Relaxed structures: CoNiAl2

Films of CoNiAl2 with (001) faces were cut to different thicknesses. Each has the bulk's composition, and bare surfaces. The in-plane lattice was held at the bulk's, and all atoms relaxed.

The (001) surface of CoNiAl2 (P21), 4.6 Å film, relaxed in r2SCAN:
8
Lattice="4.5648 0 0 0 4.5595 0 0 0 16.7611" pbc="T T F"
Al 0.288 0.351 6.87
Al 2.553 1.912 6.899
Ni 0.218 2.692 7.582
Co 2.533 4.165 7.561
Ni 4.309 0.412 9.179
Co 1.995 1.886 9.2
Al 4.239 2.63 9.891
Al 1.974 4.191 9.862

The (001) surface of CoNiAl2 (P21), 9.1 Å film, relaxed in r2SCAN:
16
Lattice="4.5648 0 0 0 4.5595 0 0 0 21.3297" pbc="T T F"
Al 3.785 1.612 6.528
Co 3.219 3.917 6.757
Al 1.549 0.657 7.822
Ni 0.634 2.924 7.94
Ni 3.931 0.681 8.841
Al 2.953 3.02 8.884
Co 1.575 1.585 10.113
Al 0.702 3.842 10.259
Al 3.807 1.563 11.071
Co 2.934 3.865 11.217
Al 1.556 0.74 12.446
Ni 0.578 2.961 12.489
Ni 3.875 0.644 13.39
Al 2.959 2.937 13.508
Co 1.29 1.637 14.572
Al 0.724 3.892 14.802

The (001) surface of CoNiAl2 (P21), 13.7 Å film, relaxed in r2SCAN:
24
Lattice="4.5648 0 0 0 4.5595 0 0 0 25.8984" pbc="T T F"
Al 3.795 1.625 6.514
Co 3.266 3.93 6.75
Al 1.562 0.637 7.805
Ni 0.65 2.904 7.95
Ni 3.951 0.678 8.843
Al 2.967 3.015 8.869
Co 1.595 1.574 10.098
Al 0.719 3.835 10.268
Al 3.822 1.579 11.071
Co 2.955 3.898 11.18
Al 1.56 0.736 12.478
Ni 0.599 2.946 12.507
Ni 3.891 0.666 13.391
Al 2.93 3.016 13.42
Co 1.536 1.618 14.718
Al 0.669 3.859 14.827
Al 3.772 1.555 15.631
Co 2.895 3.854 15.8
Al 1.523 0.735 17.03
Ni 0.539 2.957 17.055
Ni 3.841 0.624 17.948
Al 2.928 2.917 18.094
Co 1.224 1.65 19.148
Al 0.695 3.905 19.384

The (001) surface of CoNiAl2 (P21), 18.3 Å film, relaxed in r2SCAN:
32
Lattice="4.5648 0 0 0 4.5595 0 0 0 30.4671" pbc="T T F"
Al 3.8 1.625 6.509
Co 3.279 3.929 6.749
Al 1.567 0.631 7.799
Ni 0.657 2.898 7.949
Ni 3.957 0.676 8.842
Al 2.975 3.012 8.864
Co 1.605 1.571 10.095
Al 0.727 3.833 10.263
Al 3.831 1.576 11.071
Co 2.962 3.895 11.172
Al 1.572 0.731 12.477
Ni 0.614 2.94 12.501
Ni 3.904 0.665 13.397
Al 2.945 3.015 13.408
Co 1.557 1.619 14.711
Al 0.684 3.861 14.833
Al 3.788 1.581 15.634
Co 2.914 3.899 15.756
Al 1.527 0.735 17.059
Ni 0.568 2.945 17.071
Ni 3.858 0.66 17.966
Al 2.9 3.011 17.99
Co 1.509 1.616 19.295
Al 0.641 3.855 19.396
Al 3.745 1.553 20.204
Co 2.867 3.851 20.372
Al 1.497 0.732 21.603
Ni 0.514 2.956 21.626
Ni 3.815 0.618 22.518
Al 2.904 2.911 22.668
Co 1.193 1.65 23.718
Al 0.672 3.905 23.958

The (001) surface of CoNiAl2 (P21), 18.3 Å film, relaxed in PBEsol:
32
Lattice="4.5634 0 0 0 4.558 0 0 0 30.4671" pbc="T T F"
Al 3.757 1.663 6.492
Co 3.35 3.961 6.779
Al 1.538 0.589 7.757
Ni 0.661 2.86 7.97
Ni 3.955 0.682 8.852
Al 2.972 3.012 8.872
Co 1.605 1.547 10.081
Al 0.729 3.819 10.269
Al 3.828 1.577 11.074
Co 2.967 3.897 11.171
Al 1.57 0.734 12.476
Ni 0.61 2.942 12.509
Ni 3.901 0.671 13.398
Al 2.941 3.02 13.41
Co 1.553 1.623 14.712
Al 0.686 3.867 14.837
Al 3.785 1.588 15.631
Co 2.918 3.902 15.755
Al 1.529 0.742 17.057
Ni 0.57 2.95 17.07
Ni 3.861 0.663 17.958
Al 2.901 3.013 17.992
Co 1.503 1.618 19.296
Al 0.642 3.856 19.393
Al 3.742 1.54 20.198
Co 2.865 3.826 20.386
Al 1.498 0.733 21.595
Ni 0.516 2.961 21.615
Ni 3.81 0.581 22.497
Al 2.932 2.868 22.71
Co 1.121 1.682 23.688
Al 0.714 3.942 23.975
